Relaxed structures: Nb3FeS6

One point defect at a time was put into Nb3FeS6: Nb vacancy (site 1 of 2); H interstitial. The perfect cell has 40 atoms. Its lattice was held, and the atoms relaxed.

Nb3FeS6 (P6322), spin-polarized, relaxed in PBEsol:
{"group": "P6_322", "cell": {"a": 5.683, "c": 11.397}, "sites": [["Fe", "2d", "1/3", "2/3", 0.75], ["Nb", "2a", 0, 0, 0], ["Nb", "4f", "1/3", "2/3", 0.0042], ["S", "12i", 0.0052, 0.3368, 0.8621]]}

A neutral Nb vacancy (site 1 of 2) in Nb3FeS6 (P6322), 40-atom cell, spin-polarized, relaxed in PBEsol:
{"group": "P321", "cell": {"a": 5.683, "c": 22.794}, "sites": [["Fe", "2d", "1/3", "2/3", 0.1224], ["Fe", "2d", "1/3", "2/3", 0.6254], ["Nb", "1b", 0, 0, 0.5], ["Nb", "2c", 0, 0, 0.2497], ["Nb", "2d", "1/3", "2/3", 0.2511], ["Nb", "2d", "1/3", "2/3", 0.4979], ["Nb", "2d", "1/3", "2/3", 0.7528], ["Nb", "2d", "1/3", "2/3", 0.9998], ["S", "6g", 0.0046, 0.3352, 0.1801], ["S", "6g", 0.005, 0.3376, 0.6819], ["S", "6g", 0.0055, 0.6686, 0.569], ["S", "6g", 0.0166, 0.6785, 0.0667]]}

A neutral H interstitial in Nb3FeS6 (P6322), 40-atom cell, spin-polarized, relaxed in PBEsol:
{"group": "C2", "cell": {"a": 9.844, "b": 5.683, "c": 22.794, "beta": 90.0}, "sites": [["Fe", "4c", 0.1656, 0.5085, 0.6244], ["Fe", "4c", 0.1671, 0.5078, 0.1249], ["H", "2b", 0, 0.34, 0.5], ["Nb", "2a", 0, 0.0078, 0], ["Nb", "2b", 0, 0.009, 0.5], ["Nb", "4c", 0.0008, 0.0078, 0.2494], ["Nb", "4c", 0.1656, 0.5077, 0.7525], ["Nb", "4c", 0.1666, 0.5079, 0.9979], ["Nb", "4c", 0.1667, 0.5096, 0.4986], ["Nb", "4c", 0.1674, 0.5081, 0.2516], ["S", "4c", 0.0008, 0.6806, 0.5703], ["S", "4c", 0.0016, 0.3418, 0.6814], ["S", "4c", 0.0026, 0.6738, 0.0689], ["S", "4c", 0.0032, 0.3419, 0.1807], ["S", "4c", 0.1649, 0.8367, 0.6816], ["S", "4c", 0.1659, 0.1787, 0.0689], ["S", "4c", 0.1667, 0.8371, 0.1807], ["S", "4c", 0.1676, 0.8444, 0.8193], ["S", "4c", 0.1682, 0.1712, 0.9311], ["S", "4c", 0.1685, 0.1748, 0.5706], ["S", "4c", 0.1693, 0.8452, 0.3185], ["S", "4c", 0.17, 0.1723, 0.4302]]}
